Relaxed structures: SrLu2O4

In SrLu2O4, one Sr atom in 4 was replaced by Ca or In. All runs used one cell of 28 atoms, in which the atoms and the lattice relaxed.

SrLu2O4 (Cmcm), relaxed in HSE06:
{"group": "Cmcm", "cell": {"a": 3.304, "b": 10.939, "c": 10.987}, "sites": [["Lu", "8f", 0, 0.3665, 0.0722], ["O", "4a", 0, 0, 0], ["O", "4c", 0, 0.4499, 0.25], ["O", "8f", 0, 0.2639, 0.6075], ["Sr", "4c", 0, 0.1124, 0.25]]}

SrLu2O4 (Cmcm), relaxed in r2SCAN+rVV10:
{"group": "Cmcm", "cell": {"a": 3.284, "b": 10.871, "c": 10.923}, "sites": [["Lu", "8f", 0, 0.3668, 0.072], ["O", "4a", 0, 0, 0], ["O", "4c", 0, 0.4488, 0.25], ["O", "8f", 0, 0.2641, 0.6081], ["Sr", "4c", 0, 0.1133, 0.25]]}

SrLu2O4 (Cmcm), relaxed in PBE0:
{"group": "Cmcm", "cell": {"a": 3.304, "b": 10.939, "c": 10.986}, "sites": [["Lu", "8f", 0, 0.3666, 0.0722], ["O", "4a", 0, 0, 0], ["O", "4c", 0, 0.4499, 0.25], ["O", "8f", 0, 0.2639, 0.6075], ["Sr", "4c", 0, 0.1125, 0.25]]}

Ca substituting for Sr in SrLu2O4 (Cmcm), 1 in 4, relaxed in HSE06:
28
Lattice="1.6446 5.4486 0 -6.5808 0.0007 0 3.2904 -0.0004 10.9371" pbc="T T T"
O 1.639 5.444 0.021
Lu -3.285 3.987 0.819
Lu -0.007 3.998 0.804
O -4.919 2.569 1.217
O -1.664 2.553 1.209
Ca -3.287 1.188 2.734
Sr -0.001 1.233 2.734
O -3.224 4.988 2.734
O -0.065 4.966 2.734
O -1.664 2.553 4.26
O 1.662 2.569 4.252
Lu -3.285 3.987 4.649
Lu -0.007 3.998 4.664
O 1.639 5.444 5.447
O -1.641 5.435 5.479
Lu -1.649 1.448 6.249
Lu 1.648 1.447 6.24
O -3.292 2.879 6.635
O 0.001 2.876 6.626
O -1.645 0.551 8.208
O 1.645 0.55 8.198
Sr -1.646 4.218 8.199
Sr 1.644 4.218 8.207
O -0.002 2.879 9.771
O 3.291 2.876 9.78
Lu -1.642 1.447 10.165
Lu 1.641 1.447 10.157
O 1.65 5.435 10.927

Ca substituting for Sr in SrLu2O4 (Cmcm), 1 in 4, relaxed in PBEsol:
28
Lattice="1.6323 5.4074 0 -6.5317 0.0007 0 3.2658 -0.0003 10.8501" pbc="T T T"
O 1.627 5.403 0.024
Lu -3.26 3.958 0.812
Lu -0.007 3.968 0.797
O -4.882 2.55 1.217
O -1.652 2.533 1.209
Ca -3.262 1.188 2.713
Sr -0.002 1.224 2.713
O -0.069 4.929 2.713
O -3.195 4.953 2.713
O -1.652 2.533 4.216
O 1.65 2.549 4.208
Lu -3.26 3.958 4.613
Lu -0.007 3.968 4.628
O -1.629 5.391 5.438
O 1.627 5.403 5.401
Lu -1.637 1.435 6.196
Lu 1.636 1.434 6.187
O -3.267 2.858 6.589
O 0.001 2.854 6.581
O -1.633 0.55 8.143
O 1.633 0.549 8.132
Sr -1.634 4.183 8.133
Sr 1.632 4.182 8.142
O -0.002 2.857 9.686
O 3.267 2.854 9.694
Lu -1.63 1.434 10.088
Lu 1.629 1.434 10.079
O 1.637 5.391 10.837

Ca substituting for Sr in SrLu2O4 (Cmcm), 1 in 4, relaxed in r2SCAN:
28
Lattice="1.6402 5.4324 0 -6.5632 0.0007 0 3.2816 -0.0003 10.9137" pbc="T T T"
O 1.635 5.427 0.023
Lu -3.275 3.976 0.818
Lu -0.007 3.986 0.803
O -1.661 2.544 1.211
O -4.904 2.561 1.22
Ca -3.278 1.196 2.728
Sr -0.002 1.233 2.728
O -0.069 4.942 2.728
O -3.21 4.967 2.728
O -1.661 2.544 4.246
O 1.659 2.56 4.237
Lu -3.275 3.976 4.639
Lu -0.007 3.986 4.654
O 1.635 5.427 5.434
O -1.636 5.417 5.469
Lu -1.645 1.442 6.233
Lu 1.644 1.441 6.224
O -3.283 2.871 6.622
O 0.001 2.867 6.612
O -1.641 0.563 8.19
O 1.641 0.562 8.18
Sr -1.642 4.199 8.181
Sr 1.64 4.199 8.189
O -0.002 2.87 9.748
O 3.282 2.867 9.758
Lu -1.637 1.441 10.146
Lu 1.637 1.441 10.137
O 1.646 5.416 10.902

Ca substituting for Sr in SrLu2O4 (Cmcm), 1 in 4, relaxed in r2SCAN+rVV10:
28
Lattice="1.6348 5.4146 0 -6.5414 0.0007 0 3.2707 -0.0003 10.8691" pbc="T T T"
O 1.629 5.41 0.024
Lu -3.264 3.966 0.814
Lu -0.007 3.972 0.801
O -4.886 2.549 1.22
O -1.657 2.532 1.211
Ca -3.267 1.204 2.717
Sr -0.002 1.229 2.717
O -0.071 4.928 2.717
O -3.198 4.952 2.717
O -1.657 2.532 4.223
O 1.655 2.549 4.215
Lu -3.264 3.966 4.621
Lu -0.007 3.972 4.634
O -1.631 5.398 5.448
O 1.629 5.41 5.41
Lu -1.64 1.435 6.207
Lu 1.639 1.435 6.198
O -3.272 2.864 6.599
O 0.001 2.86 6.589
O 1.635 0.56 8.147
Sr -1.636 4.182 8.148
O -1.636 0.56 8.157
Sr 1.635 4.182 8.156
O -0.002 2.864 9.705
O 3.272 2.86 9.715
Lu -1.632 1.436 10.106
Lu 1.631 1.435 10.097
O 1.64 5.398 10.855

Ca substituting for Sr in SrLu2O4 (Cmcm), 1 in 4, relaxed in PBE0:
28
Lattice="1.6444 5.4489 0 -6.5802 0.0008 0 3.2901 -0.0004 10.9345" pbc="T T T"
O 1.639 5.444 0.021
Lu -3.284 3.987 0.82
Lu -0.007 3.998 0.804
O -4.919 2.569 1.217
O -1.664 2.553 1.209
Ca -3.286 1.189 2.734
Sr -0.002 1.235 2.734
O -3.223 4.99 2.734
O -0.065 4.967 2.734
O 1.662 2.568 4.25
O -1.664 2.553 4.258
Lu -3.284 3.987 4.648
Lu -0.006 3.998 4.663
O 1.639 5.444 5.446
O -1.641 5.435 5.478
Lu -1.649 1.448 6.247
Lu 1.648 1.446 6.239
O -3.292 2.88 6.634
O 0.001 2.877 6.625
O -1.645 0.55 8.206
O 1.645 0.55 8.196
Sr -1.646 4.217 8.197
Sr 1.644 4.217 8.205
O -0.002 2.88 9.768
O 3.291 2.876 9.777
Lu -1.642 1.447 10.163
Lu 1.641 1.447 10.154
O 1.649 5.435 10.924

In substituting for Sr in SrLu2O4 (Cmcm), 1 in 4, spin-polarized, relaxed in HSE06:
28
Lattice="1.6567 5.4594 0 -6.619 -0.0024 0 3.3095 0.0012 11.0201" pbc="T T T"
Lu 0 4.036 0.724
Lu -3.309 3.913 0.83
O -1.594 2.605 1.14
O -5.024 2.617 1.156
In -3.302 0.959 2.755
Sr -0.004 1.325 2.755
O -3.245 4.998 2.755
O -0.061 4.973 2.755
O -1.594 2.605 4.37
O 1.595 2.619 4.354
Lu -3.309 3.913 4.68
Lu 0 4.036 4.786
O 0.004 0.001 5.523
O -1.658 5.454 5.535
Lu 1.652 1.429 6.29
Lu -1.648 1.469 6.323
O -3.312 2.876 6.669
O 0.003 2.894 6.725
O -1.654 0.552 8.272
O 1.655 0.553 8.258
Sr -1.651 4.232 8.278
Sr 1.658 4.233 8.252
O 3.313 2.895 9.805
O -0.002 2.877 9.861
Lu -1.657 1.428 10.24
Lu 1.661 1.47 10.207
O -3.306 0 11.007
O 1.651 5.455 10.995

In substituting for Sr in SrLu2O4 (Cmcm), 1 in 4, spin-polarized, relaxed in PBEsol:
28
Lattice="1.6412 5.412 0 -6.5652 0.0001 0 3.2826 -0.0001 10.9318" pbc="T T T"
Lu -0.005 4.004 0.729
Lu -3.282 3.893 0.826
O -1.59 2.572 1.149
O -4.98 2.591 1.162
In -3.268 1.036 2.733
Sr 0.001 1.299 2.733
O -0.055 4.923 2.733
O -3.217 4.955 2.733
O -1.59 2.572 4.317
O 1.585 2.591 4.304
Lu -3.282 3.893 4.64
Lu -0.005 4.004 4.737
O 0.004 0 5.471
O -1.648 5.395 5.511
Lu 1.638 1.415 6.238
Lu -1.638 1.449 6.269
O -3.286 2.853 6.624
O 0.001 2.865 6.671
O -1.642 0.55 8.207
O 1.641 0.55 8.191
Sr -1.642 4.19 8.203
Sr 1.641 4.19 8.194
O 3.284 2.865 9.727
O -0.003 2.853 9.774
Lu 1.644 1.449 10.129
Lu -1.644 1.415 10.159
O -3.278 0 10.926
O 1.635 5.395 10.887

In substituting for Sr in SrLu2O4 (Cmcm), 1 in 4, spin-polarized, relaxed in r2SCAN:
28
Lattice="1.6516 5.4384 0 -6.6015 -0.0015 0 3.3008 0.0007 10.9967" pbc="T T T"
Lu -0.002 4.022 0.728
Lu -3.3 3.902 0.833
O -1.592 2.59 1.143
O -5.01 2.606 1.16
In -3.29 0.993 2.749
Sr -0.002 1.315 2.749
O -0.065 4.943 2.749
O -3.23 4.974 2.749
O 1.591 2.607 4.339
O -1.592 2.59 4.355
Lu -3.3 3.902 4.666
Lu -0.002 4.022 4.77
O 0.005 0.001 5.505
O -1.655 5.429 5.529
Lu 1.648 1.422 6.275
Lu -1.645 1.459 6.307
O -3.303 2.867 6.656
O 0.002 2.882 6.708
O 1.65 0.564 8.24
Sr 1.652 4.208 8.238
O -1.65 0.563 8.256
Sr -1.648 4.207 8.257
O -0.002 2.867 9.839
O 3.303 2.882 9.787
Lu -1.653 1.421 10.221
Lu 1.655 1.46 10.188
O -3.296 0 10.99
O 1.646 5.43 10.966

In substituting for Sr in SrLu2O4 (Cmcm), 1 in 4, spin-polarized, relaxed in r2SCAN+rVV10:
28
Lattice="1.6455 5.4169 0 -6.5792 -0.0009 0 3.2896 0.0004 10.9456" pbc="T T T"
O -4.928 5.415 0
Lu -0.004 4.006 0.731
Lu -3.288 3.892 0.832
O -1.59 2.572 1.148
O -4.992 2.591 1.163
In -3.277 1.023 2.736
Sr -0.001 1.303 2.736
O -0.071 4.928 2.736
O -3.212 4.963 2.736
O -1.59 2.572 4.325
O 1.588 2.592 4.309
Lu -3.288 3.892 4.641
Lu -0.004 4.006 4.741
O -1.651 5.404 5.507
O 1.651 5.416 5.473
Lu 1.642 1.416 6.244
Lu -1.641 1.45 6.275
O -3.292 2.859 6.628
O 0.002 2.871 6.678
O -1.645 0.559 8.217
O 1.645 0.56 8.201
Sr -1.644 4.186 8.216
Sr 1.646 4.187 8.203
O 3.291 2.872 9.741
O -0.002 2.859 9.79
Lu 1.649 1.451 10.143
Lu -1.648 1.416 10.175
O 1.639 5.405 10.912

In substituting for Sr in SrLu2O4 (Cmcm), 1 in 4, spin-polarized, relaxed in PBE0:
28
Lattice="1.6563 5.4588 0 -6.618 -0.0022 0 3.309 0.0011 11.0165" pbc="T T T"
Lu 0 4.035 0.725
Lu -3.309 3.914 0.83
O -1.595 2.604 1.141
O -5.023 2.616 1.158
In -3.301 0.963 2.754
Sr -0.003 1.325 2.754
O -3.243 5 2.754
O -0.063 4.974 2.754
O -1.595 2.604 4.367
O 1.595 2.618 4.351
Lu -3.309 3.914 4.678
Lu 0 4.035 4.784
O 0.004 0.001 5.52
O -1.658 5.453 5.533
Lu 1.652 1.429 6.288
Lu -1.648 1.468 6.321
O -3.311 2.876 6.667
O 0.003 2.893 6.723
O -1.654 0.551 8.27
O 1.655 0.552 8.255
Sr -1.651 4.23 8.275
Sr 1.658 4.231 8.25
O 3.312 2.895 9.802
O -0.002 2.878 9.858
Lu -1.657 1.428 10.237
Lu 1.661 1.469 10.204
O -3.305 0 11.005
O 1.651 5.454 10.991
